Monoclinic LaGaTeS from first principles

This crystal was built from LaGaSe2 (Pmn21) by making a 2 + 2 superlattice of Se and Te (001) planes (on the ordered crystal's own axes), then replacing Se by S.

r2SCAN: meta-GGA DFT (VASP), gave the structure
HSE06: hybrid DFT (VASP), at the r2SCAN geometry
PBEsol: plane-wave DFT (VASP), relaxed for itself

Computing times, on virtual CPUs of a shared Intel Xeon server
Method | k-points | One run
r2SCAN (VASP) | 6×5×4 | 8.9 min on 2 CPUs
PBEsol (VASP) | 6×5×4 | 3.8 min on 1 CPU
HSE06 (VASP) | 4×3×2 | 2 min on 16 CPUs
One run is the wall time to compute the 8-atom cell from scratch, at fixed geometry with those k-points, plus any analysis of its bands, orbitals and charges, which differs between methods.

Spin-orbit coupling is left out of the properties listed below, though the crystal holds Te. The formation energy's elemental references include the S8 molecule.

data_LaGaTeS
_symmetry_space_group_name_H-M 'Pm'
_symmetry_Int_Tables_number 6
_cell_length_a 6.115
_cell_length_b 4.335
_cell_length_c 7.999
_cell_angle_alpha 90
_cell_angle_beta 90.01
_cell_angle_gamma 90
loop_
_atom_site_label
_atom_site_fract_x
_atom_site_fract_y
_atom_site_fract_z
Ga1 0.107 0 0.709
Ga2 0.6248 0.5 0.3053
Te1 0.488 0 0.0735
S1 0.9883 0.5 0.9297
S2 0.751 0 0.5824
Te2 0.225 0.5 0.4362
La1 0.9839 0 0.191
La2 0.5324 0.5 0.773

Property | Method and value
Band gap (eV) | r2SCAN gives 1.55, HSE06 gives 1.76, PBEsol gives 1.13
Formation energy (eV/atom) | r2SCAN gives −1.402, PBEsol gives −1.235
Volume per atom (Å³) | r2SCAN gives 26.50, PBEsol gives 25.02
Bulk modulus (GPa) | r2SCAN gives 44, PBEsol gives 55

In r2SCAN the gap is indirect. Local-orbital BLYP in the program SIESTA has no result, as its relaxation didn't settle in 14 steps. The hybrid DD-r2SCANH in the program VASP has no result, as it needs a permittivity, and no sound one was reached.

At 0 K, PBEsol finds no imaginary vibration at the zone centre.